Relaxed structures: TaNbSSe3

In TaNbSSe3, one Ta atom in 4 was replaced by In, Sb or Lu. All runs used one cell of 24 atoms, in which the atoms and the lattice relaxed.

In substituting for Ta in TaNbSSe3 (P3m1), 1 in 4, relaxed in PBE+D3(BJ) (VASP):
{"group": "P3m1", "cell": {"a": 6.858, "c": 12.174}, "sites": [["In", "1a", 0, 0, 0.741], ["Nb", "1a", 0, 0, 0.2585], ["Nb", "3d", 0.5046, 0.0092, 0.26], ["S", "1b", "1/3", "2/3", 0.378], ["S", "3d", 0.3307, 0.1653, 0.3827], ["Se", "1b", "1/3", "2/3", 0.1227], ["Se", "1c", "2/3", "1/3", 0.6147], ["Se", "1c", "2/3", "1/3", 0.8806], ["Se", "3d", 0.1725, 0.345, 0.8915], ["Se", "3d", 0.1762, 0.3525, 0.6004], ["Se", "3d", 0.3333, 0.1666, 0.1188], ["Ta", "3d", 0.0173, 0.5086, 0.7481]]}

Sb substituting for Ta in TaNbSSe3 (P3m1), 1 in 4, relaxed in PBE+D3(BJ) (VASP):
{"group": "P3m1", "cell": {"a": 6.907, "c": 12.148}, "sites": [["Nb", "1a", 0, 0, 0.2578], ["Nb", "3d", 0.506, 0.012, 0.2595], ["S", "1b", "1/3", "2/3", 0.3751], ["S", "3d", 0.33, 0.165, 0.3821], ["Sb", "1a", 0, 0, 0.7337], ["Se", "1b", "1/3", "2/3", 0.1228], ["Se", "1c", "2/3", "1/3", 0.6179], ["Se", "1c", "2/3", "1/3", 0.8833], ["Se", "3d", 0.1738, 0.3477, 0.8908], ["Se", "3d", 0.181, 0.362, 0.6015], ["Se", "3d", 0.333, 0.1665, 0.1181], ["Ta", "3d", 0.016, 0.508, 0.7511]]}

Lu substituting for Ta in TaNbSSe3 (P3m1), 1 in 4, relaxed in PBE+D3(BJ) (VASP):
{"group": "P3m1", "cell": {"a": 6.889, "c": 12.068}, "sites": [["Lu", "1a", 0, 0, 0.7464], ["Nb", "1a", 0, 0, 0.2579], ["Nb", "3d", 0.5058, 0.0116, 0.2602], ["S", "1b", "1/3", "2/3", 0.3781], ["S", "3d", 0.3296, 0.1648, 0.3836], ["Se", "1b", "1/3", "2/3", 0.1239], ["Se", "1c", "2/3", "1/3", 0.6136], ["Se", "1c", "2/3", "1/3", 0.8788], ["Se", "3d", 0.1729, 0.3457, 0.8911], ["Se", "3d", 0.173, 0.3461, 0.6018], ["Se", "3d", 0.3335, 0.1667, 0.1174], ["Ta", "3d", 0.0191, 0.5096, 0.7464]]}
